Relaxed structures: TiMoAlC

Films of TiMoAlC with (11-20) faces were cut to different thicknesses. Each has the bulk's composition, and bare surfaces. The in-plane lattice was held at the bulk's, and all atoms relaxed.

The (11-20) surface of TiMoAlC (P63mc), 4.5 Å film, relaxed in r2SCAN:
24
Lattice="13.5825 0 0 0 5.2233 0 0 0 16.0025" pbc="T T F"
Ti 1.035 0.878 6.49
C 0.008 2.633 6.505
C 6.799 2.59 6.505
Ti 7.827 4.345 6.49
Al 10.264 0.736 6.619
Mo 5.628 0.997 6.646
Mo 12.419 4.226 6.646
Al 3.473 4.487 6.619
C 6.795 0.008 8.001
Ti 8.013 1.713 8.001
Mo 12.431 1.739 8.001
Al 3.408 1.796 8.001
Al 10.199 3.427 8.001
Ti 1.222 3.51 8.001
Mo 5.64 3.485 8.001
C 0.003 5.215 8.001
Al 10.264 0.736 9.383
Mo 5.628 0.997 9.357
Mo 12.419 4.226 9.357
Al 3.473 4.487 9.383
Ti 1.035 0.878 9.513
C 0.008 2.633 9.497
C 6.799 2.59 9.497
Ti 7.827 4.345 9.513

The (11-20) surface of TiMoAlC (P63mc), 4.5 Å film, relaxed in PBEsol:
24
Lattice="13.4987 0 0 0 5.2005 0 0 0 16.0025" pbc="T T F"
Ti 1.043 0.881 6.513
C 0.002 2.622 6.515
C 6.752 2.578 6.515
Ti 7.792 4.319 6.513
Al 10.199 0.758 6.611
Mo 5.592 0.985 6.648
Mo 12.341 4.215 6.648
Al 3.45 4.442 6.611
C 6.746 0.007 8.001
Ti 7.959 1.707 8.001
Mo 12.356 1.731 8.001
Al 3.384 1.781 8.001
Al 10.133 3.419 8.001
Ti 1.21 3.493 8.001
Mo 5.607 3.47 8.001
C 13.496 5.194 8.001
Al 10.199 0.758 9.392
Mo 5.592 0.985 9.354
Mo 12.341 4.215 9.354
Al 3.45 4.442 9.392
Ti 1.043 0.881 9.49
C 0.002 2.622 9.488
C 6.752 2.578 9.488
Ti 7.792 4.319 9.49

The (11-20) surface of TiMoAlC (P63mc), 6.0 Å film, relaxed in r2SCAN:
32
Lattice="13.5825 0 0 0 5.2233 0 0 0 17.5037" pbc="T T F"
Ti 1.072 0.971 6.477
C 6.799 2.557 6.489
C 0.007 2.666 6.489
Ti 7.863 4.252 6.477
Al 10.235 0.699 6.738
Mo 5.598 0.966 6.674
Mo 12.389 4.257 6.674
Al 3.444 4.525 6.738
Al 3.426 1.825 7.913
Al 10.217 3.398 7.913
C 0.032 0.022 7.977
Ti 7.96 1.713 7.997
Mo 12.417 1.731 7.979
Ti 1.169 3.51 7.997
Mo 5.625 3.492 7.979
C 6.823 5.201 7.977
Ti 1.169 0.899 9.507
Mo 5.625 0.88 9.524
C 0.032 2.634 9.527
C 6.823 2.589 9.527
Ti 7.96 4.325 9.507
Mo 12.417 4.343 9.524
Al 10.217 0.787 9.591
Al 3.426 4.437 9.591
Mo 12.389 1.646 10.83
Al 3.444 1.913 10.766
Al 10.235 3.31 10.766
Mo 5.598 3.578 10.83
C 0.007 0.055 11.015
Ti 7.863 1.64 11.027
Ti 1.072 3.583 11.027
C 6.799 5.169 11.015

The (11-20) surface of TiMoAlC (P63mc), 6.0 Å film, relaxed in PBEsol:
32
Lattice="13.4987 0 0 0 5.2005 0 0 0 17.5037" pbc="T T F"
Ti 1.068 0.962 6.487
C 6.752 2.547 6.504
C 0.002 2.654 6.504
Ti 7.818 4.239 6.487
Al 10.171 0.71 6.729
Mo 5.573 0.955 6.675
Mo 12.323 4.245 6.675
Al 3.422 4.491 6.729
Al 3.401 1.81 7.91
Al 10.15 3.39 7.91
C 0.028 0.022 7.982
Ti 7.91 1.708 8.011
Mo 12.343 1.725 7.991
Ti 1.161 3.492 8.011
Mo 5.593 3.476 7.991
C 6.777 5.178 7.982
Ti 1.161 0.892 9.492
Mo 5.593 0.875 9.512
C 0.028 2.623 9.522
C 6.777 2.578 9.522
Ti 7.91 4.308 9.492
Mo 12.343 4.325 9.512
Al 10.15 0.79 9.594
Al 3.401 4.41 9.594
Mo 12.323 1.645 10.829
Al 3.422 1.89 10.774
Al 10.171 3.31 10.774
Mo 5.573 3.555 10.829
C 0.002 0.053 11
Ti 7.818 1.638 11.016
Ti 1.068 3.562 11.016
C 6.752 5.147 11

The (11-20) surface of TiMoAlC (P63mc), 7.5 Å film, relaxed in r2SCAN:
40
Lattice="13.5825 0 0 0 5.2233 0 0 0 19.0049" pbc="T T F"
Ti 1.095 0.987 6.496
C 6.774 2.564 6.47
C 13.565 2.66 6.47
Ti 7.886 4.236 6.496
Al 10.234 0.735 6.691
Mo 5.556 0.99 6.687
Mo 12.347 4.233 6.687
Al 3.443 4.489 6.691
C 0.016 0.005 7.95
Ti 7.968 1.718 7.956
Mo 12.425 1.732 7.985
Al 3.421 1.8 7.994
Al 10.212 3.423 7.994
Ti 1.177 3.505 7.956
Mo 5.634 3.491 7.985
C 6.807 5.218 7.95
Ti 1.157 0.855 9.502
Mo 5.629 0.891 9.502
Al 10.243 0.857 9.502
C 0.048 2.614 9.502
C 6.839 2.609 9.502
Mo 12.421 4.332 9.502
Al 3.451 4.367 9.502
Ti 7.948 4.368 9.502
Ti 7.968 1.718 11.049
Mo 12.425 1.732 11.02
Al 3.421 1.8 11.011
Al 10.212 3.423 11.011
Ti 1.177 3.505 11.049
Mo 5.634 3.491 11.02
C 0.016 0.005 11.055
C 6.807 5.218 11.055
Al 10.234 0.735 12.314
Mo 5.556 0.99 12.318
Mo 12.347 4.233 12.318
Al 3.443 4.489 12.314
Ti 1.095 0.987 12.509
C 6.774 2.564 12.535
C 13.565 2.66 12.535
Ti 7.886 4.236 12.509

The (11-20) surface of TiMoAlC (P63mc), 7.5 Å film, relaxed in PBEsol:
40
Lattice="13.4987 0 0 0 5.2005 0 0 0 19.0049" pbc="T T F"
Ti 1.086 0.972 6.511
C 6.727 2.554 6.487
C 13.476 2.646 6.487
Ti 7.835 4.228 6.511
Al 10.172 0.751 6.68
Mo 5.534 0.977 6.687
Mo 12.283 4.223 6.687
Al 3.423 4.45 6.68
C 0.013 0.006 7.962
Ti 7.918 1.713 7.966
Mo 12.351 1.727 8
Al 3.395 1.781 7.991
Al 10.144 3.42 7.991
Ti 1.169 3.488 7.966
Mo 5.601 3.474 8
C 6.762 5.195 7.962
Ti 1.148 0.849 9.502
Mo 5.601 0.885 9.502
Al 10.177 0.85 9.502
C 0.047 2.604 9.502
C 6.797 2.596 9.502
Mo 12.35 4.315 9.502
Al 3.428 4.35 9.502
Ti 7.897 4.352 9.502
C 0.013 0.006 11.043
Ti 7.918 1.713 11.039
Mo 12.351 1.727 11.005
Al 3.395 1.781 11.013
Al 10.144 3.42 11.013
Ti 1.169 3.488 11.039
Mo 5.601 3.474 11.005
C 6.762 5.195 11.043
Al 10.172 0.751 12.325
Mo 5.534 0.977 12.318
Mo 12.283 4.223 12.318
Al 3.423 4.45 12.325
Ti 1.086 0.972 12.494
C 6.727 2.554 12.518
C 13.476 2.646 12.518
Ti 7.835 4.228 12.494
